Monoclinic PdPt3Si8 from first principles

This crystal was modelled from PtGe2 (Pnnm) by replacing Ge by Si, then replacing 25% of the Pt by Pd in an ordered pattern.

We optimised the atoms and lattice with plane-wave r2SCAN in our DFT code, keeping the symmetry. For comparison we relaxed it with the hybrid HSE06 (our DFT code), PBEsol (our DFT code) and the machine-learned potential MACE-MPA-0.

Computing times, on virtual CPUs of a shared AMD EPYC server
Method | k-points | One run
r2SCAN (our DFT code) | 7×7×7 | 2.6 min on 1 CPU
r2SCAN (VASP) | 7×7×7 | not given
PBEsol (our DFT code) | 7×7×7 | 1.8 min on 1 CPU
HSE06 (our DFT code) | 7×7×7 | 1.6 min on 8 CPUs
HISS (our DFT code) | 7×7×7 | 1.8 min on 8 CPUs
MACE-MPA-0 | n/a | under 1 s on 1 CPU
One run is the wall time to compute the 12-atom cell from scratch, at fixed geometry with those k-points, plus any analysis of its bands, orbitals and charges, which differs between methods.

HSE06 tends to make a metal's bands too wide and its moments too large, so a GGA is often nearer to measurement. The density of states is a broadened average over interpolated bands, and can be 20% or more from the value at the Fermi level itself. A review of the runs doubts the density of states, as the k-mesh, or the interpolation on it, may be too coarse.

data_PdPt3Si8
_symmetry_space_group_name_H-M 'C2/m'
_symmetry_Int_Tables_number 12
_cell_length_a 11.313
_cell_length_b 5.613
_cell_length_c 8.264
_cell_angle_alpha 90
_cell_angle_beta 133.18
_cell_angle_gamma 90
loop_
_atom_site_label
_atom_site_fract_x
_atom_site_fract_y
_atom_site_fract_z
Si1 0.2719 0 0.3795
Si2 0.2301 0 0.623
Si3 0.3922 0.2517 0.1204
Pd1 0 0 0
Pt1 0 0.5 0
Pt2 0 0.2497 0.5

Formation energy (eV/atom): r2SCAN gives −0.358, HSE06 gives −0.444, PBEsol gives −0.452, MACE-MPA-0 gives −0.417
Volume per atom (Å³): r2SCAN gives 15.94, HSE06 gives 15.73, PBEsol gives 15.70, MACE-MPA-0 gives 16.28
Bulk modulus (GPa): MACE-MPA-0 gives 166
Density of states within 0.4 eV of E_F (states/eV per atom): r2SCAN gives 0.31, HSE06 gives 0.25, PBEsol gives 0.32

It has no band gap in r2SCAN, and the states at the Fermi level are mainly Si p and Pt d. It has none in HSE06 or HISS either. GAM in the program VASP disagrees on the formation energy, giving −0.173 eV/atom.

At 0 K, MACE-MPA-0 finds no imaginary vibration at the zone centre.